Relaxed structures: TaPt3Se6Te2

In TaPt3Se6Te2, every Ta atom was replaced by V or Nb. Each began in the structure of TaPt3Se6Te2, and the atoms and the lattice relaxed within its symmetry.

TaPt3Se6Te2 (P3m1), relaxed in rev-vdW-DF2 (VASP):
{"group": "P3m1", "cell": {"a": 3.775, "c": 22.049}, "sites": [["Pt", "1a", 0, 0, 0.5157], ["Pt", "1a", 0, 0, 0.7592], ["Pt", "1a", 0, 0, 0.9862], ["Se", "1b", "1/3", "2/3", 0.0453], ["Se", "1b", "1/3", "2/3", 0.3085], ["Se", "1b", "1/3", "2/3", 0.8185], ["Se", "1c", "2/3", "1/3", 0.1697], ["Se", "1c", "2/3", "1/3", 0.7004], ["Se", "1c", "2/3", "1/3", 0.9277], ["Ta", "1a", 0, 0, 0.2391], ["Te", "1b", "1/3", "2/3", 0.5846], ["Te", "1c", "2/3", "1/3", 0.4451]]}
